Relaxed structures: TlScS2

Biaxial strain was applied to TlScS2 in the (0001) plane. Positive strain is tensile. The atoms and the rest of the lattice relaxed, so that the only stress is the imposed one.

TlScS2 (P63/mmc), -1% biaxial strain in the (0001) plane, relaxed in PBEsol:
{"group": "P6_3/mmc", "cell": {"a": 3.691, "c": 14.826}, "sites": [["S", "4f", "1/3", "2/3", 0.5965], ["Sc", "2a", 0, 0, 0], ["Tl", "2c", "1/3", "2/3", 0.25]]}

TlScS2 (P63/mmc), +1% biaxial strain in the (0001) plane, relaxed in PBEsol:
{"group": "P6_3/mmc", "cell": {"a": 3.766, "c": 14.643}, "sites": [["S", "4f", "1/3", "2/3", 0.5957], ["Sc", "2a", 0, 0, 0], ["Tl", "2c", "1/3", "2/3", 0.25]]}

TlScS2 (P63/mmc), +2% biaxial strain in the (0001) plane, relaxed in PBEsol:
{"group": "P6_3/mmc", "cell": {"a": 3.803, "c": 14.55}, "sites": [["S", "4f", "1/3", "2/3", 0.5953], ["Sc", "2a", 0, 0, 0], ["Tl", "2c", "1/3", "2/3", 0.25]]}

TlScS2 (P63/mmc), +2% biaxial strain in the (0001) plane, other dimensions held, relaxed in PBEsol:
{"group": "P6_3/mmc", "cell": {"a": 3.803, "c": 14.735}, "sites": [["S", "4f", "1/3", "2/3", 0.5947], ["Sc", "2a", 0, 0, 0], ["Tl", "2c", "1/3", "2/3", 0.25]]}
